Relaxed structures: TaNbN2

In TaNbN2, a fraction x of the N atoms was replaced by C. Every composition used one cell of 8 atoms with 4 of these sites, and the atoms and the lattice relaxed.

TaNbCN (Cm), relaxed in PBE (VASP):
{"group": "Cm", "cell": {"a": 6.007, "b": 5.749, "c": 5.209, "beta": 90.01}, "sites": [["C", "2a", 0.0003, 0.5, 0.3336], ["C", "2a", 0.2497, 0, 0.837], ["N", "2a", 0.251, 0.5, 0.8347], ["N", "2a", 0.4992, 0.5, 0.3272], ["Nb", "4b", 0.4999, 0.2487, 0.6675], ["Ta", "4b", 0.25, 0.2487, 0.1662]]}
